Crystal record: CdPtGe (Pnma)

CdPtGe was modelled from MgPtSi (Pnma) by replacing Mg by Cd, then replacing Si by Ge.

How was it computed?
r2SCAN: meta-GGA DFT (VASP), gave the structure
PBEsol: plane-wave DFT (GPAW), relaxed for itself
PET-OMAD-S: machine-learned potential, relaxed for itself

Computing times, on virtual CPUs of a shared Intel Xeon server
Method | k-points | One run
r2SCAN (VASP) | 5×8×4 | not given
r2SCAN (GPAW) | 5×8×4 | 4.2 min on 8 CPUs
PBEsol (GPAW) | 5×8×4 | 1.7 min on 6 CPUs
r2SCAN+rVV10 (VASP) | 5×8×4 | not given
OFR2 (VASP) | 5×8×4 | not given
PET-OMAD-S | n/a | under 1 s on 1 CPU
One run is the wall time to compute the 12-atom cell from scratch, at fixed geometry with those k-points, plus any analysis of its bands, orbitals and charges, which differs between methods.

The density of states is a broadened average over interpolated bands, and can be 20% or more from the value at the Fermi level itself. The k-mesh alone can make changes of about 3% in the density of states, so its trend here is hardly resolved.

Where are the atoms?
The crystal is orthorhombic (Pnma). Its primitive cell in fractional coordinates:
a, b, c = 6.773, 3.876, 8.19 Å; α, β, γ = 90°, 90°, 90°
Cd 0.4719 0.25 0.6588
Cd 0.5281 0.75 0.3412
Cd 0.0281 0.75 0.1588
Cd 0.9719 0.25 0.8412
Ge 0.8441 0.25 0.4361
Ge 0.1559 0.75 0.5639
Ge 0.6559 0.75 0.9361
Ge 0.3441 0.25 0.0639
Pt 0.7128 0.25 0.1354
Pt 0.2872 0.75 0.8646
Pt 0.7872 0.75 0.6354
Pt 0.2128 0.25 0.3646

What is known of its stability?
At 0 K, PET-OMAD-S finds a vibration that is very soft or unstable.

What does the calculation predict?
Property | Method and value
Formation energy (eV/atom) | r2SCAN gives −0.326, PBEsol gives −0.337, PET-OMAD-S gives −0.342
Volume per atom (Å³) | r2SCAN gives 17.92, PBEsol gives 17.45, PET-OMAD-S gives 17.42
Bulk modulus (GPa) | PET-OMAD-S gives 119
Density of states within 0.4 eV of E_F (states/eV per atom) | r2SCAN gives 0.31, PBEsol gives 0.33

It has no band gap in r2SCAN.